Relaxed structures: Pd5NiGeSi2

Films of Pd5NiGeSi2 with (010) faces were cut to different thicknesses. Each has the bulk's composition, and bare surfaces. Indices refer to the conventional cell of the ordered crystal (Amm2). On the hexagonal axes of the simpler crystal in which Ni and Pd aren't told apart, (010) is of the type {10-10}. The in-plane lattice was held at the bulk's, and all atoms relaxed.

Pd5NiGeSi2 (Amm2), relaxed in r2SCAN:
{"group": "Amm2", "cell": {"a": 3.525, "b": 11.278, "c": 6.323}, "sites": [["Ge", "2b", 0.5, 0, 0.9919], ["Ni", "2a", 0, 0, 0.736], ["Pd", "2b", 0.5, 0, 0.4111], ["Pd", "4d", 0, 0.1362, 0.1376], ["Pd", "4e", 0.5, 0.1892, 0.7824], ["Si", "4d", 0, 0.1612, 0.5104]]}

Pd5NiGeSi2 (Amm2), relaxed in PBEsol:
{"group": "Amm2", "cell": {"a": 3.459, "b": 11.252, "c": 6.339}, "sites": [["Ge", "2b", 0.5, 0, 0.9909], ["Ni", "2a", 0, 0, 0.7334], ["Pd", "2b", 0.5, 0, 0.4092], ["Pd", "4d", 0, 0.1362, 0.1375], ["Pd", "4e", 0.5, 0.1903, 0.787], ["Si", "4d", 0, 0.162, 0.5087]]}

Pd5NiGeSi2 (Amm2), relaxed in r2SCAN+rVV10:
{"group": "Amm2", "cell": {"a": 3.503, "b": 11.246, "c": 6.312}, "sites": [["Ge", "2b", 0.5, 0, 0.9911], ["Ni", "2a", 0, 0, 0.7354], ["Pd", "2b", 0.5, 0, 0.4108], ["Pd", "4d", 0, 0.1359, 0.1372], ["Pd", "4e", 0.5, 0.19, 0.7842], ["Si", "4d", 0, 0.1615, 0.5099]]}

The (010) surface of Pd5NiGeSi2 (Amm2), 5.6 Å film, relaxed in r2SCAN:
9
Lattice="3.5257 0 0 0 6.3226 0 0 0 17.2864" pbc="T T F"
Pd 1.763 4.705 6.674
Si 0 6.238 6.937
Pd 0 2.255 7.052
Pd 1.763 0.588 8.643
Ge 1.763 3.102 8.643
Ni 0 4.687 8.643
Pd 0 2.255 10.234
Si 0 6.238 10.35
Pd 1.763 4.705 10.613

The (010) surface of Pd5NiGeSi2 (Amm2), 5.6 Å film, relaxed in PBEsol:
9
Lattice="3.4588 0 0 0 6.3393 0 0 0 17.2864" pbc="T T F"
Pd 1.729 4.695 6.674
Si 0 6.266 6.923
Pd 0 2.267 7.043
Pd 1.729 0.591 8.643
Ge 1.729 3.104 8.643
Ni 0 4.714 8.643
Pd 0 2.267 10.243
Si 0 6.266 10.363
Pd 1.729 4.695 10.612

The (010) surface of Pd5NiGeSi2 (Amm2), 5.6 Å film, relaxed in r2SCAN+rVV10:
9
Lattice="3.5025 0 0 0 6.3122 0 0 0 17.2864" pbc="T T F"
Pd 1.751 4.687 6.672
Si 0 6.231 6.927
Pd 0 2.256 7.048
Pd 1.751 0.586 8.643
Ge 1.751 3.097 8.643
Ni 0 4.687 8.643
Pd 0 2.256 10.238
Si 0 6.231 10.359
Pd 1.751 4.687 10.614

The (010) surface of Pd5NiGeSi2 (Amm2), 11.3 Å film, relaxed in r2SCAN:
18
Lattice="3.5257 0 0 0 6.3226 0 0 0 22.9134" pbc="T T F"
Pd 1.763 4.769 6.653
Si 0 6.29 6.968
Pd 0 2.296 7.061
Pd 1.763 0.572 8.644
Ge 1.763 3.171 8.57
Ni 0 4.778 8.716
Pd 0 2.244 10.167
Si 0 6.214 10.488
Pd 1.763 4.44 10.792
Pd 1.763 1.278 12.121
Si 0 3.053 12.425
Pd 0 5.405 12.746
Ni 0 1.617 14.197
Ge 1.763 0.01 14.344
Pd 1.763 3.734 14.27
Si 0 3.128 15.945
Pd 0 5.458 15.853
Pd 1.763 1.608 16.26

The (010) surface of Pd5NiGeSi2 (Amm2), 11.3 Å film, relaxed in PBEsol:
18
Lattice="3.4588 0 0 0 6.3393 0 0 0 22.9134" pbc="T T F"
Pd 1.729 4.761 6.667
Si 0 6.318 6.956
Pd 0 2.31 7.051
Pd 1.729 0.579 8.644
Ge 1.729 3.178 8.577
Ni 0 4.807 8.731
Pd 0 2.25 10.163
Si 0 6.24 10.499
Pd 1.729 4.422 10.811
Pd 1.729 1.253 12.103
Si 0 3.07 12.415
Pd 0 5.42 12.75
Ni 0 1.637 14.182
Ge 1.729 0.008 14.336
Pd 1.729 3.749 14.269
Pd 0 5.48 15.863
Si 0 3.148 15.958
Pd 1.729 1.591 16.247

The (010) surface of Pd5NiGeSi2 (Amm2), 11.3 Å film, relaxed in r2SCAN+rVV10:
18
Lattice="3.5025 0 0 0 6.3122 0 0 0 22.9134" pbc="T T F"
Pd 1.751 4.751 6.66
Si 0 6.282 6.964
Pd 0 2.297 7.064
Ge 1.751 3.168 8.578
Pd 1.751 0.572 8.652
Ni 0 4.776 8.724
Pd 0 2.244 10.166
Si 0 6.207 10.493
Pd 1.751 4.422 10.804
Pd 1.751 1.266 12.11
Si 0 3.051 12.421
Pd 0 5.4 12.748
Ni 0 1.62 14.189
Ge 1.751 0.011 14.336
Pd 1.751 3.728 14.261
Pd 0 5.453 15.85
Si 0 3.126 15.95
Pd 1.751 1.595 16.254

The (010) surface of Pd5NiGeSi2 (Amm2), 16.9 Å film, relaxed in r2SCAN:
27
Lattice="3.5257 0 0 0 6.3226 0 0 0 28.5404" pbc="T T F"
Pd 1.763 4.809 6.643
Si 0 0.009 6.96
Pd 0 2.337 7.058
Pd 1.763 0.613 8.637
Ge 1.763 3.207 8.566
Ni 0 4.812 8.696
Pd 0 2.281 10.174
Si 0 6.24 10.485
Pd 1.763 4.5 10.758
Pd 1.763 1.282 12.115
Si 0 3.024 12.46
Pd 0 5.373 12.743
Ni 0 1.595 14.27
Pd 1.763 3.642 14.27
Ge 1.763 6.305 14.27
Pd 0 5.373 15.797
Si 0 3.024 16.08
Pd 1.763 1.282 16.425
Pd 1.763 4.5 17.782
Si 0 6.24 18.055
Pd 0 2.281 18.366
Ni 0 4.812 19.845
Pd 1.763 0.613 19.904
Ge 1.763 3.207 19.975
Pd 0 2.337 21.483
Si 0 0.009 21.58
Pd 1.763 4.809 21.898

The (010) surface of Pd5NiGeSi2 (Amm2), 16.9 Å film, relaxed in PBEsol:
27
Lattice="3.4588 0 0 0 6.3393 0 0 0 28.5404" pbc="T T F"
Pd 1.729 4.791 6.667
Si 0 0.011 6.962
Pd 0 2.342 7.055
Pd 1.729 0.609 8.647
Ge 1.729 3.203 8.584
Ni 0 4.831 8.724
Pd 0 2.274 10.175
Si 0 6.258 10.502
Pd 1.729 4.458 10.796
Pd 1.729 1.285 12.115
Si 0 3.063 12.451
Pd 0 5.411 12.747
Ge 1.729 0.012 14.27
Ni 0 1.639 14.27
Pd 1.729 3.687 14.27
Pd 0 5.411 15.794
Si 0 3.063 16.09
Pd 1.729 1.285 16.426
Pd 1.729 4.458 17.744
Si 0 6.258 18.038
Pd 0 2.274 18.366
Ni 0 4.831 19.817
Pd 1.729 0.609 19.893
Ge 1.729 3.203 19.956
Pd 0 2.342 21.486
Si 0 0.011 21.578
Pd 1.729 4.791 21.873

The (010) surface of Pd5NiGeSi2 (Amm2), 16.9 Å film, relaxed in r2SCAN+rVV10:
27
Lattice="3.5025 0 0 0 6.3122 0 0 0 28.5404" pbc="T T F"
Pd 1.751 4.786 6.659
Si 0 0.007 6.967
Pd 0 2.333 7.068
Ge 1.751 3.199 8.583
Pd 1.751 0.608 8.654
Ni 0 4.805 8.715
Pd 0 2.276 10.179
Si 0 6.229 10.498
Pd 1.751 4.471 10.783
Pd 1.751 1.281 12.115
Si 0 3.032 12.46
Pd 0 5.377 12.75
Ni 0 1.607 14.27
Pd 1.751 3.649 14.27
Ge 1.751 6.309 14.27
Pd 0 5.377 15.79
Si 0 3.032 16.081
Pd 1.751 1.281 16.425
Pd 1.751 4.471 17.757
Si 0 6.229 18.043
Pd 0 2.276 18.362
Ni 0 4.805 19.826
Pd 1.751 0.608 19.886
Ge 1.751 3.199 19.958
Pd 0 2.333 21.473
Si 0 0.007 21.574
Pd 1.751 4.786 21.881

The (010) surface of Pd5NiGeSi2 (Amm2), 22.5 Å film, relaxed in r2SCAN:
36
Lattice="3.5257 0 0 0 6.3226 0 0 0 34.1675" pbc="T T F"
Pd 1.763 4.833 6.641
Si 0 0.033 6.961
Pd 0 2.361 7.052
Pd 1.763 0.637 8.636
Ge 1.763 3.229 8.563
Ni 0 4.834 8.692
Pd 0 2.306 10.17
Si 0 6.264 10.483
Pd 1.763 4.524 10.752
Pd 1.763 1.298 12.106
Si 0 3.044 12.456
Pd 0 5.391 12.74
Ni 0 1.609 14.257
Pd 1.763 3.66 14.262
Ge 1.763 6.316 14.266
Pd 0 5.385 15.802
Si 0 3.029 16.083
Pd 1.763 1.312 16.396
Pd 1.763 4.473 17.772
Si 0 6.191 18.084
Pd 0 2.224 18.366
Pd 1.763 0.499 19.905
Ge 1.763 3.154 19.902
Ni 0 4.77 19.911
Pd 0 2.23 21.428
Si 0 6.205 21.711
Pd 1.763 4.459 22.062
Pd 1.763 1.363 23.416
Si 0 3.102 23.684
Pd 0 5.467 23.998
Ni 0 1.673 25.475
Pd 1.763 3.798 25.531
Ge 1.763 0.068 25.605
Pd 0 5.522 27.116
Si 0 3.194 27.207
Pd 1.763 1.672 27.526

The (010) surface of Pd5NiGeSi2 (Amm2), 22.5 Å film, relaxed in PBEsol:
36
Lattice="3.4588 0 0 0 6.3393 0 0 0 34.1675" pbc="T T F"
Pd 1.729 4.805 6.672
Si 0 0.025 6.968
Pd 0 2.356 7.058
Ge 1.729 3.218 8.588
Pd 1.729 0.624 8.653
Ni 0 4.845 8.728
Pd 0 2.291 10.177
Si 0 6.274 10.506
Pd 1.729 4.475 10.799
Pd 1.729 1.299 12.115
Si 0 3.079 12.453
Pd 0 5.426 12.752
Ge 1.729 0.02 14.276
Ni 0 1.65 14.265
Pd 1.729 3.701 14.274
Pd 0 5.422 15.804
Si 0 3.069 16.095
Pd 1.729 1.305 16.412
Pd 1.729 4.475 17.755
Si 0 6.239 18.073
Pd 0 2.253 18.363
Pd 1.729 0.531 19.893
Ge 1.729 3.19 19.892
Ni 0 4.82 19.902
Pd 0 2.257 21.415
Si 0 6.248 21.715
Pd 1.729 4.468 22.052
Pd 1.729 1.306 23.368
Si 0 3.104 23.661
Pd 0 5.461 23.991
Ni 0 1.675 25.44
Pd 1.729 3.793 25.514
Ge 1.729 0.048 25.579
Pd 0 5.525 27.109
Si 0 3.194 27.2
Pd 1.729 1.636 27.496

The (010) surface of Pd5NiGeSi2 (Amm2), 22.5 Å film, relaxed in r2SCAN+rVV10:
36
Lattice="3.5025 0 0 0 6.3122 0 0 0 34.1675" pbc="T T F"
Pd 1.751 4.809 6.664
Si 0 0.029 6.974
Pd 0 2.355 7.071
Ge 1.751 3.22 8.587
Pd 1.751 0.63 8.661
Ni 0 4.826 8.718
Pd 0 2.299 10.182
Si 0 6.251 10.504
Pd 1.751 4.495 10.785
Pd 1.751 1.293 12.113
Si 0 3.047 12.464
Pd 0 5.391 12.756
Ge 1.751 0.005 14.274
Ni 0 1.617 14.265
Pd 1.751 3.662 14.272
Pd 0 5.386 15.802
Si 0 3.035 16.089
Pd 1.751 1.305 16.407
Pd 1.751 4.461 17.761
Si 0 6.191 18.078
Pd 0 2.23 18.365
Pd 1.751 0.506 19.895
Ge 1.751 3.161 19.893
Ni 0 4.773 19.903
Pd 0 2.235 21.412
Si 0 6.203 21.704
Pd 1.751 4.449 22.054
Pd 1.751 1.339 23.383
Si 0 3.095 23.664
Pd 0 5.455 23.985
Ni 0 1.67 25.449
Pd 1.751 3.786 25.506
Ge 1.751 0.064 25.58
Pd 0 5.511 27.097
Si 0 3.185 27.193
Pd 1.751 1.653 27.503
